Relaxed structures: WMoO6

In WMoO6, every Mo atom was replaced by S, Se or Re. Each began in the structure of WMoO6, and the atoms and the lattice relaxed within its symmetry.

WSeO6 (P4/mmm), unstable to distortion according to a learned potential, relaxed in PBE (VASP):
{"group": "P4/mmm", "cell": {"a": 3.796, "c": 7.512}, "sites": [["O", "2e", 0, 0.5, 0.5], ["O", "2f", 0, 0.5, 0], ["O", "2g", 0, 0, 0.2468], ["Se", "1a", 0, 0, 0], ["W", "1b", 0, 0, 0.5]]}

WReO6 (P4/mmm), relaxed in PBE (VASP):
{"group": "P4/mmm", "cell": {"a": 3.814, "c": 7.631}, "sites": [["O", "2e", 0, 0.5, 0.5], ["O", "2f", 0, 0.5, 0], ["O", "2g", 0, 0, 0.2473], ["Re", "1a", 0, 0, 0], ["W", "1b", 0, 0, 0.5]]}
